Relaxed structures: MgCuIn4

In MgCuIn4, one Mg atom in 4 was replaced by Li, Ag or Cd. All runs used one cell of 24 atoms, in which the atoms and the lattice relaxed.

MgCuIn4 (I4/mcm), relaxed in r2SCAN+rVV10:
{"group": "I4/mcm", "cell": {"a": 6.873, "c": 11.07}, "sites": [["Cu", "4a", 0, 0, 0.25], ["In", "16l", 0.1563, 0.3437, 0.1401], ["Mg", "4c", 0, 0, 0]]}

MgCuIn4 (I4/mcm), relaxed in HSE06:
{"group": "I4/mcm", "cell": {"a": 6.961, "c": 11.198}, "sites": [["Cu", "4a", 0, 0, 0.25], ["In", "16l", 0.1564, 0.3436, 0.1398], ["Mg", "4c", 0, 0, 0]]}

MgCuIn4 (I4/mcm), relaxed in HSE03:
{"group": "I4/mcm", "cell": {"a": 6.972, "c": 11.218}, "sites": [["Cu", "4a", 0, 0, 0.25], ["In", "16l", 0.1565, 0.3435, 0.1398], ["Mg", "4c", 0, 0, 0]]}

Li substituting for Mg in MgCuIn4 (I4/mcm), 1 in 4, relaxed in r2SCAN:
{"group": "P4/m", "cell": {"a": 6.863, "c": 11.139}, "sites": [["Cu", "2g", 0, 0, 0.2521], ["Cu", "2h", 0.5, 0.5, 0.248], ["In", "8l", 0.154, 0.3336, 0.1379], ["In", "8l", 0.1576, 0.6548, 0.3589], ["Li", "1a", 0, 0, 0], ["Mg", "1b", 0, 0, 0.5], ["Mg", "1c", 0.5, 0.5, 0], ["Mg", "1d", 0.5, 0.5, 0.5]]}

Li substituting for Mg in MgCuIn4 (I4/mcm), 1 in 4, relaxed in PBEsol:
{"group": "P4/m", "cell": {"a": 6.806, "c": 11.085}, "sites": [["Cu", "2g", 0, 0, 0.2517], ["Cu", "2h", 0.5, 0.5, 0.2479], ["In", "8l", 0.1536, 0.3334, 0.1375], ["In", "8l", 0.1578, 0.655, 0.359], ["Li", "1a", 0, 0, 0], ["Mg", "1b", 0, 0, 0.5], ["Mg", "1c", 0.5, 0.5, 0], ["Mg", "1d", 0.5, 0.5, 0.5]]}

Li substituting for Mg in MgCuIn4 (I4/mcm), 1 in 4, relaxed in r2SCAN+rVV10:
{"group": "P4/m", "cell": {"a": 6.817, "c": 11.086}, "sites": [["Cu", "2g", 0, 0, 0.2519], ["Cu", "2h", 0.5, 0.5, 0.2483], ["In", "8l", 0.1537, 0.3337, 0.1377], ["In", "8l", 0.1574, 0.6548, 0.359], ["Li", "1a", 0, 0, 0], ["Mg", "1b", 0, 0, 0.5], ["Mg", "1c", 0.5, 0.5, 0], ["Mg", "1d", 0.5, 0.5, 0.5]]}

Li substituting for Mg in MgCuIn4 (I4/mcm), 1 in 4, relaxed in HSE06:
{"group": "P4/m", "cell": {"a": 6.908, "c": 11.195}, "sites": [["Cu", "2g", 0, 0, 0.2522], ["Cu", "2h", 0.5, 0.5, 0.2485], ["In", "8l", 0.154, 0.3336, 0.1379], ["In", "8l", 0.1575, 0.6548, 0.3591], ["Li", "1a", 0, 0, 0], ["Mg", "1b", 0, 0, 0.5], ["Mg", "1c", 0.5, 0.5, 0], ["Mg", "1d", 0.5, 0.5, 0.5]]}

Li substituting for Mg in MgCuIn4 (I4/mcm), 1 in 4, relaxed in HSE03:
{"group": "P4/m", "cell": {"a": 6.92, "c": 11.213}, "sites": [["Cu", "2g", 0, 0, 0.2522], ["Cu", "2h", 0.5, 0.5, 0.2485], ["In", "8l", 0.1541, 0.3335, 0.1379], ["In", "8l", 0.1576, 0.6548, 0.3592], ["Li", "1a", 0, 0, 0], ["Mg", "1b", 0, 0, 0.5], ["Mg", "1c", 0.5, 0.5, 0], ["Mg", "1d", 0.5, 0.5, 0.5]]}

Ag substituting for Mg in MgCuIn4 (I4/mcm), 1 in 4, relaxed in r2SCAN:
{"group": "P4/m", "cell": {"a": 6.873, "c": 11.138}, "sites": [["Ag", "1a", 0, 0, 0], ["Cu", "2g", 0, 0, 0.2523], ["Cu", "2h", 0.5, 0.5, 0.2501], ["In", "8l", 0.1534, 0.3372, 0.1381], ["In", "8l", 0.1579, 0.6569, 0.359], ["Mg", "1b", 0, 0, 0.5], ["Mg", "1c", 0.5, 0.5, 0], ["Mg", "1d", 0.5, 0.5, 0.5]]}

Ag substituting for Mg in MgCuIn4 (I4/mcm), 1 in 4, relaxed in PBEsol:
{"group": "P4/m", "cell": {"a": 6.817, "c": 11.08}, "sites": [["Ag", "1a", 0, 0, 0], ["Cu", "2g", 0, 0, 0.2519], ["Cu", "2h", 0.5, 0.5, 0.2494], ["In", "8l", 0.1531, 0.3368, 0.1376], ["In", "8l", 0.1581, 0.6568, 0.3592], ["Mg", "1b", 0, 0, 0.5], ["Mg", "1c", 0.5, 0.5, 0], ["Mg", "1d", 0.5, 0.5, 0.5]]}

Ag substituting for Mg in MgCuIn4 (I4/mcm), 1 in 4, relaxed in r2SCAN+rVV10:
{"group": "P4/m", "cell": {"a": 6.829, "c": 11.087}, "sites": [["Ag", "1a", 0, 0, 0], ["Cu", "2g", 0, 0, 0.2521], ["Cu", "2h", 0.5, 0.5, 0.2497], ["In", "8l", 0.153, 0.3376, 0.1378], ["In", "8l", 0.1579, 0.6568, 0.3591], ["Mg", "1b", 0, 0, 0.5], ["Mg", "1c", 0.5, 0.5, 0], ["Mg", "1d", 0.5, 0.5, 0.5]]}

Ag substituting for Mg in MgCuIn4 (I4/mcm), 1 in 4, relaxed in HSE06:
{"group": "P4/m", "cell": {"a": 6.92, "c": 11.2}, "sites": [["Ag", "1a", 0, 0, 0], ["Cu", "2g", 0, 0, 0.2526], ["Cu", "2h", 0.5, 0.5, 0.2498], ["In", "8l", 0.1537, 0.337, 0.1381], ["In", "8l", 0.1579, 0.6567, 0.3595], ["Mg", "1b", 0, 0, 0.5], ["Mg", "1c", 0.5, 0.5, 0], ["Mg", "1d", 0.5, 0.5, 0.5]]}

Ag substituting for Mg in MgCuIn4 (I4/mcm), 1 in 4, relaxed in HSE03:
{"group": "P4/m", "cell": {"a": 6.931, "c": 11.216}, "sites": [["Ag", "1a", 0, 0, 0], ["Cu", "2g", 0, 0, 0.2526], ["Cu", "2h", 0.5, 0.5, 0.2498], ["In", "8l", 0.1538, 0.337, 0.138], ["In", "8l", 0.1579, 0.6567, 0.3595], ["Mg", "1b", 0, 0, 0.5], ["Mg", "1c", 0.5, 0.5, 0], ["Mg", "1d", 0.5, 0.5, 0.5]]}

Cd substituting for Mg in MgCuIn4 (I4/mcm), 1 in 4, relaxed in r2SCAN:
{"group": "P4/m", "cell": {"a": 6.929, "c": 11.123}, "sites": [["Cd", "1a", 0, 0, 0], ["Cu", "2g", 0, 0, 0.2505], ["Cu", "2h", 0.5, 0.5, 0.2517], ["In", "8l", 0.1563, 0.3472, 0.1404], ["In", "8l", 0.157, 0.6587, 0.3599], ["Mg", "1b", 0, 0, 0.5], ["Mg", "1c", 0.5, 0.5, 0], ["Mg", "1d", 0.5, 0.5, 0.5]]}

Cd substituting for Mg in MgCuIn4 (I4/mcm), 1 in 4, relaxed in PBEsol:
{"group": "P4/m", "cell": {"a": 6.869, "c": 11.083}, "sites": [["Cd", "1a", 0, 0, 0], ["Cu", "2g", 0, 0, 0.2503], ["Cu", "2h", 0.5, 0.5, 0.2512], ["In", "8l", 0.1562, 0.346, 0.14], ["In", "8l", 0.1571, 0.6584, 0.36], ["Mg", "1b", 0, 0, 0.5], ["Mg", "1c", 0.5, 0.5, 0], ["Mg", "1d", 0.5, 0.5, 0.5]]}

Cd substituting for Mg in MgCuIn4 (I4/mcm), 1 in 4, relaxed in r2SCAN+rVV10:
{"group": "P4/m", "cell": {"a": 6.884, "c": 11.066}, "sites": [["Cd", "1a", 0, 0, 0], ["Cu", "2g", 0, 0, 0.2503], ["Cu", "2h", 0.5, 0.5, 0.2516], ["In", "8l", 0.1564, 0.3469, 0.1402], ["In", "8l", 0.1567, 0.6584, 0.36], ["Mg", "1b", 0, 0, 0.5], ["Mg", "1c", 0.5, 0.5, 0], ["Mg", "1d", 0.5, 0.5, 0.5]]}

Cd substituting for Mg in MgCuIn4 (I4/mcm), 1 in 4, relaxed in HSE06:
{"group": "P4/m", "cell": {"a": 6.972, "c": 11.206}, "sites": [["Cd", "1a", 0, 0, 0], ["Cu", "2g", 0, 0, 0.2509], ["Cu", "2h", 0.5, 0.5, 0.2514], ["In", "8l", 0.1559, 0.3469, 0.1403], ["In", "8l", 0.1572, 0.6586, 0.3603], ["Mg", "1b", 0, 0, 0.5], ["Mg", "1c", 0.5, 0.5, 0], ["Mg", "1d", 0.5, 0.5, 0.5]]}

Cd substituting for Mg in MgCuIn4 (I4/mcm), 1 in 4, relaxed in HSE03:
{"group": "P4/m", "cell": {"a": 6.983, "c": 11.227}, "sites": [["Cd", "1a", 0, 0, 0], ["Cu", "2g", 0, 0, 0.251], ["Cu", "2h", 0.5, 0.5, 0.2514], ["In", "8l", 0.1562, 0.3468, 0.1402], ["In", "8l", 0.1571, 0.6585, 0.3604], ["Mg", "1b", 0, 0, 0.5], ["Mg", "1c", 0.5, 0.5, 0], ["Mg", "1d", 0.5, 0.5, 0.5]]}
